Monoclinic PtIr3Ge4 from first principles

PtIr3Ge4 was derived from PtNi3Ge4 (Pm; itself made from NiGe by substitution) by replacing Ni by Ir.

Structure relaxed by PBEsol in the program GPAW. Relaxed separately: the machine-learned potential PET-OMat-S.

Computing times, on virtual CPUs of a shared server
Method | k-points | One run
PBEsol (GPAW) | 7×11×7 | 2.6 min on 8 CPUs
rSCAN (VASP) | 7×11×7 | not given
PET-OMat-S | n/a | under 1 s on 1 CPU
One run is the wall time to compute the 8-atom cell from scratch, at fixed geometry with those k-points, plus any analysis of its bands, orbitals and charges, which differs between methods.

The density of states is a broadened average over interpolated bands, and can be 20% or more from the value at the Fermi level itself.

data_PtIr3Ge4
_symmetry_space_group_name_H-M 'Pm'
_symmetry_Int_Tables_number 6
_cell_length_a 5.556
_cell_length_b 3.577
_cell_length_c 6.265
_cell_angle_alpha 90
_cell_angle_beta 90.24
_cell_angle_gamma 90
loop_
_atom_site_label
_atom_site_fract_x
_atom_site_fract_y
_atom_site_fract_z
Ir1 0.5002 0 0.2986
Ir2 0.4967 0.5 0.7027
Ir3 0.997 0.5 0.7947
Ge1 0.6852 0 0.9191
Ge2 0.3197 0.5 0.0749
Ge3 0.1937 0 0.5845
Ge4 0.8057 0.5 0.4241
Pt1 0.0017 0 0.2014

Property | Method and value
Formation energy (eV/atom) | PBEsol gives −0.414, PET-OMat-S gives −0.374
Volume per atom (Å³) | PBEsol gives 15.56, PET-OMat-S gives 16.20
Bulk modulus (GPa) | PET-OMat-S gives 164
Density of states at E_F (states/eV per atom) | PBEsol gives 0.33

It has no band gap in PBEsol.

At 0 K, PET-OMat-S finds no imaginary vibration in a supercell of 64 atoms.